Relaxed structures: ZrAg2In

One point defect at a time was put into ZrAg2In: In-on-Zr antisite; Zr-on-Ag antisite (12-fold site); Ag-on-In antisite. The perfect cell has 32 atoms. Its lattice was held, and the atoms relaxed.

A neutral In-on-Zr antisite in ZrAg2In (P4mm), 32-atom cell, relaxed in r2SCAN:
{"group": "I4mm", "cell": {"a": 9.075, "c": 15.274}, "sites": [["Ag", "2a", 0, 0, 0.0003], ["Ag", "2a", 0, 0, 0.5101], ["Ag", "4b", 0, 0.5, 0.4952], ["Ag", "8c", 0.2444, 0.2444, 0.5016], ["Ag", "8d", 0, 0.2534, 0.6201], ["Ag", "8d", 0, 0.263, 0.1085], ["In", "2a", 0, 0, 0.2151], ["In", "8d", 0, 0.2434, 0.3809], ["In", "8d", 0, 0.2477, 0.8791], ["Zr", "2a", 0, 0, 0.7425], ["Zr", "4b", 0, 0.5, 0.2473], ["Zr", "8c", 0.2411, 0.2411, 0.2415]]}

A neutral In-on-Zr antisite in ZrAg2In (P4mm), 32-atom cell, relaxed in PBEsol:
{"group": "I4mm", "cell": {"a": 9.021, "c": 14.967}, "sites": [["Ag", "2a", 0, 0, 0.0014], ["Ag", "2a", 0, 0, 0.5108], ["Ag", "4b", 0, 0.5, 0.4948], ["Ag", "8c", 0.2445, 0.2445, 0.5014], ["Ag", "8d", 0, 0.2546, 0.6201], ["Ag", "8d", 0, 0.2629, 0.1087], ["In", "2a", 0, 0, 0.2152], ["In", "8d", 0, 0.2432, 0.3812], ["In", "8d", 0, 0.2472, 0.8796], ["Zr", "2a", 0, 0, 0.7413], ["Zr", "4b", 0, 0.5, 0.2472], ["Zr", "8c", 0.2417, 0.2417, 0.2407]]}

A neutral Zr-on-Ag antisite (12-fold site) in ZrAg2In (P4mm), 32-atom cell, relaxed in r2SCAN:
{"group": "I4mm", "cell": {"a": 9.075, "c": 15.274}, "sites": [["Ag", "2a", 0, 0, 0.5024], ["Ag", "4b", 0, 0.5, 0.4959], ["Ag", "8c", 0.2493, 0.2493, 0.5011], ["Ag", "8d", 0, 0.2529, 0.6148], ["Ag", "8d", 0, 0.262, 0.1133], ["In", "8d", 0, 0.246, 0.3775], ["In", "8d", 0, 0.2519, 0.879], ["Zr", "2a", 0, 0, 0.01], ["Zr", "2a", 0, 0, 0.2388], ["Zr", "2a", 0, 0, 0.7442], ["Zr", "4b", 0, 0.5, 0.2468], ["Zr", "8c", 0.2484, 0.2484, 0.239]]}

A neutral Zr-on-Ag antisite (12-fold site) in ZrAg2In (P4mm), 32-atom cell, relaxed in PBEsol:
{"group": "I4mm", "cell": {"a": 9.021, "c": 14.967}, "sites": [["Ag", "2a", 0, 0, 0.5025], ["Ag", "4b", 0, 0.5, 0.4962], ["Ag", "8c", 0.2499, 0.2499, 0.001], ["Ag", "8d", 0, 0.253, 0.6147], ["Ag", "8d", 0, 0.2617, 0.1138], ["In", "8d", 0, 0.2469, 0.3785], ["In", "8d", 0, 0.2517, 0.8787], ["Zr", "2a", 0, 0, 0.0104], ["Zr", "2a", 0, 0, 0.2399], ["Zr", "2a", 0, 0, 0.7421], ["Zr", "4b", 0, 0.5, 0.2458], ["Zr", "8c", 0.2482, 0.2482, 0.2385]]}

A neutral Ag-on-In antisite in ZrAg2In (P4mm), 32-atom cell, relaxed in r2SCAN:
{"group": "I4mm", "cell": {"a": 9.075, "c": 15.274}, "sites": [["Ag", "2a", 0, 0, 0.1135], ["Ag", "2a", 0, 0, 0.3749], ["Ag", "2a", 0, 0, 0.6171], ["Ag", "4b", 0, 0.5, 0.1134], ["Ag", "8c", 0.2493, 0.2493, 0.614], ["Ag", "8d", 0, 0.246, 0.5007], ["Ag", "8d", 0, 0.2498, 0.9994], ["In", "2a", 0, 0, 0.8802], ["In", "4b", 0, 0.5, 0.3794], ["In", "8c", 0.2438, 0.2438, 0.3791], ["Zr", "8d", 0, 0.2498, 0.7439], ["Zr", "8d", 0, 0.2501, 0.2399]]}

A neutral Ag-on-In antisite in ZrAg2In (P4mm), 32-atom cell, relaxed in PBEsol:
{"group": "I4mm", "cell": {"a": 9.021, "c": 14.967}, "sites": [["Ag", "2a", 0, 0, 0.1137], ["Ag", "2a", 0, 0, 0.3748], ["Ag", "2a", 0, 0, 0.6174], ["Ag", "4b", 0, 0.5, 0.1133], ["Ag", "8c", 0.2494, 0.2494, 0.6142], ["Ag", "8d", 0, 0.2456, 0.5009], ["Ag", "8d", 0, 0.2495, 0.9996], ["In", "2a", 0, 0, 0.8803], ["In", "4b", 0, 0.5, 0.3802], ["In", "8c", 0.2441, 0.2441, 0.3797], ["Zr", "8d", 0, 0.2499, 0.2394], ["Zr", "8d", 0, 0.2501, 0.7428]]}
